Relaxed structures: MgZnO2

Films of MgZnO2 with (010) faces were cut to different thicknesses. Each has the bulk's composition, and bare surfaces. Indices refer to the conventional cell of the ordered crystal (Pmc21). On the hexagonal axes of the simpler crystal in which Mg and Zn aren't told apart, (010) is of the type {10-10}. The in-plane lattice was held at the bulk's, and all atoms relaxed.

The (010) surface of MgZnO2 (Pmc21), 5.6 Å film, relaxed in PBEsol (VASP):
8
Lattice="5.163 0 0 0 3.2726 0 0 0 16.7757" pbc="T T F"
O 0.646 0 6.507
Mg 2.49 0 6.903
Zn 0.023 1.636 7.245
O 3.241 1.636 7.496
O 0.659 1.636 9.279
Zn 2.604 1.636 9.53
Mg 5.071 0 9.872
O 3.227 0 10.268

The (010) surface of MgZnO2 (Pmc21), 11.2 Å film, relaxed in PBEsol (VASP):
16
Lattice="5.163 0 0 0 3.2726 0 0 0 22.3883" pbc="T T F"
O 0.608 0 6.524
Mg 2.474 0 6.81
Zn 0.035 1.636 7.356
O 3.205 1.636 7.467
O 0.627 1.636 9.316
Zn 2.596 1.636 9.388
Mg 0.035 0 10.202
O 3.218 0 10.29
O 0.636 0 12.098
Mg 2.617 0 12.187
Zn 0.014 1.636 13
O 3.209 1.636 13.072
O 0.623 1.636 14.921
Zn 2.617 1.636 15.033
Mg 5.056 0 15.578
O 3.189 0 15.864

The (010) surface of MgZnO2 (Pmc21), 16.8 Å film, relaxed in PBEsol (VASP):
24
Lattice="5.163 0 0 0 3.2726 0 0 0 28.0009" pbc="T T F"
O 0.601 0 6.527
Mg 2.468 0 6.805
Zn 0.03 1.636 7.361
O 3.198 1.636 7.464
O 0.619 1.636 9.32
Zn 2.587 1.636 9.381
Mg 0.029 0 10.212
O 3.21 0 10.284
O 0.624 0 12.105
Mg 2.604 0 12.17
Zn 0.026 1.636 13.05
O 3.201 1.636 13.069
O 0.619 1.636 14.932
Zn 2.608 1.636 14.951
Mg 0.023 0 15.831
O 3.206 0 15.896
O 0.629 0 17.716
Mg 2.611 0 17.789
Zn 0.005 1.636 18.62
O 3.201 1.636 18.68
O 0.616 1.636 20.537
Zn 2.611 1.636 20.64
Mg 5.05 0 21.196
O 3.182 0 21.474
